Ge5S6 (C2/m)

Ge5S6 was built from Ge5Se6 (C2/m) by replacing Se by S.

The geometry is from PBEsol (GPAW, 400 eV cutoff) under symmetry constraints. Single-point runs followed with the hybrid HSE06 (VASP). Values from the machine-learned potential PET-OMat-S follow a separate relaxation.

Computing times, on virtual CPUs of a shared Intel Xeon server
Method | k-points | One run
PBEsol (GPAW) | 6×6×5 | 2.9 min on 2 CPUs
r2SCAN (VASP) | 6×6×5 | not given
mBEEF (VASP) | 6×6×5 | not given
HSE06 (VASP) | 6×6×6 | not given
PET-OMat-S | n/a | under 1 s on 1 CPU
One run is the wall time to compute the 11-atom cell from scratch, at fixed geometry with those k-points, plus any analysis of its bands, orbitals and charges, which differs between methods. HSE06 (VASP) takes its exact exchange from every second k-point along each axis.

The formation energy's elemental references include the S8 molecule. HSE06 tends to make a metal's bands too wide and its moments too large, so a GGA is often nearer to measurement. The density of states is a broadened average over interpolated bands, and can be 20% or more from the value at the Fermi level itself.

The crystal is monoclinic (C2/m). Its primitive cell in POSCAR format:
Ge5S6
1.0
3.1671 -5.505 -0.0096
3.1671 5.505 -0.0096
-2.0794 0 6.0323
Ge S
5 6
Direct
0 0 0
0.6699 0.3301 0
0.3301 0.6699 0
0.8382 0.1618 0.5
0.1618 0.8382 0.5
0.2404 0.2404 0.7447
0.7596 0.7596 0.2553
0.0729 0.4137 0.2451
0.9271 0.5863 0.7549
0.5863 0.9271 0.7549
0.4137 0.0729 0.2451

Formation energy (eV/atom): PBEsol gives −0.299, PET-OMat-S gives −0.202
Volume per atom (Å³): PBEsol gives 19.10, PET-OMat-S gives 20.61
Bulk modulus (GPa): PET-OMat-S gives 36
Density of states within 0.4 eV of E_F (states/eV per atom): PBEsol gives 0.34, HSE06 gives 0.27

It has no band gap in PBEsol, and the states at the Fermi level are mainly S p and Ge s. It has none in HSE06 either.

At 0 K, PET-OMat-S finds a vibration that is very soft or unstable.